Computed properties of NbW2Mo4 (Fmmm)

The starting structure is that of Mo (Im-3m), with 1/7 of the Mo replaced by Nb and 2/7 of the Mo replaced by W in one ordered arrangement.

Structure relaxed by r2SCAN in our DFT code. Also run on that structure: the hybrid HSE06 (our DFT code). Relaxed separately: PBEsol (our DFT code) and the machine-learned potential PET-OMat-S.

Computing times, on virtual CPUs of a shared Intel Xeon server
Method | k-points | One run
r2SCAN (our DFT code) | 13×13×13 | 1.9 min on 4 CPUs
r2SCAN (VASP) | 13×13×13 | not given
PBEsol (our DFT code) | 13×13×13 | 1.7 min on 2 CPUs
r2SCAN+SOC (our DFT code) | 13×13×13 | 2.1 min on 6 CPUs
HSE06 (our DFT code) | 12×12×12 | 1.7 min on 16 CPUs
PET-OMat-S | n/a | under 1 s on 1 CPU
PBEsol+DMFT (w2dynamics) | 14×14×14 | not given
One run is the wall time to compute the 7-atom cell from scratch, at fixed geometry with those k-points, plus any analysis of its bands, orbitals and charges, which differs between methods. DMFT's k-points and times are for primitive cells, which can have fewer atoms, and one run covers its bands and all the iterations of its loop.

HSE06 tends to make a metal's bands too wide and its moments too large, so a GGA is often nearer to measurement. The density of states is a broadened average over interpolated bands, and can be 20% or more from the value at the Fermi level itself.

Property | r2SCAN | HSE06 | PBEsol | PET-OMat-S
Formation energy (eV/atom) | −0.037 | n/a | −0.039 | −0.027
Volume per atom (Å³) | 15.99 | n/a | 15.70 | 16.22
Bulk modulus (GPa) | n/a | n/a | 277 | 250
Density of states at E_F (states/eV per atom) | 0.44 | 0.37 | 0.48 | n/a
Shear modulus (GPa) | n/a | n/a | 123 | 108
Debye temperature from elasticity (K) | n/a | n/a | 412 | 388
Highest phonon at Γ (cm⁻¹) | n/a | n/a | 257 | 246

It has no band gap in r2SCAN, and the states at the Fermi level are mainly Mo d and W d. It has none in HSE06 either. Dynamical mean-field theory (PBEsol+DMFT in w2dynamics; U = 3.2 eV and J = 0.53 eV on Mo d; U = 3 eV and J = 0.48 eV on Nb d) describes the paramagnet at 600 K. Such results depend on U and J. The paramagnet is a Fermi liquid. It has a mass enhancement of 1.1 and no large unscreened d moment.

At 0 K, PBEsol finds no imaginary vibration at the zone centre.

The crystal is orthorhombic (Fmmm). Its primitive cell in fractional coordinates:
a, b, c = 2.747, 2.747, 15.814 Å; α, β, γ = 93.32°, 86.68°, 70.54°
Nb 0.5 0.5 0
Mo 0.3563 0.6437 0.2874
Mo 0.9263 0.0737 0.1473
Mo 0.0737 0.9263 0.8527
Mo 0.6437 0.3563 0.7126
W 0.2144 0.7856 0.5712
W 0.7856 0.2144 0.4288